Orthorhombic ZrNbGe2 from first principles

This crystal was derived from ZrTiGe2 (Pmm2; itself made from TiSi by substitution) by replacing Ti by Nb.

How was it computed?
Structure relaxed by PBE in the program GPAW. Relaxed separately: the machine-learned potential PET-MAD-S 1.6.

Computing times, on virtual CPUs of a shared server
Method | k-points | One run
PBE (GPAW) | 9×5×7 | 4.7 min on 2 CPUs
PET-MAD-S 1.6 | n/a | under 1 s on 1 CPU
One run is the wall time to compute the 8-atom cell from scratch, at fixed geometry with those k-points, plus any analysis of its bands, orbitals and charges, which differs between methods.

A machine-learned potential finds that this structure, once disturbed, distorts and gains at least 126 meV per atom. The density of states is a broadened average over interpolated bands, and can be 20% or more from the value at the Fermi level itself.

Where are the atoms?
The crystal is orthorhombic (Immm). Its 8-atom cell in POSCAR format:
ZrNbGe2
1.0
3.7909 0 0
0 7.7402 0
0 0 4.9418
Nb Ge Zr
2 4 2
Direct
0 0.5 0.0507
0.5 0 0.5508
0 0.7537 0.5507
0 0.2463 0.5507
0.5 0.2537 0.0508
0.5 0.7463 0.0508
0.5 0.5 0.5507
0 0 0.0508

What does the calculation predict?
Formation energy (eV/atom): PBE gives −0.425, PET-MAD-S 1.6 gives −0.419
Volume per atom (Å³): PBE gives 18.13, PET-MAD-S 1.6 gives 17.99
Density of states within 0.4 eV of E_F (states/eV per atom): PBE gives 0.49

It has no band gap in PBE, and the states at the Fermi level are mainly Nb d and Zr d.

What is known of its stability?
At 0 K, PET-MAD-S 1.6 finds it unstable, with imaginary vibration at the zone centre (down to 30i cm⁻¹).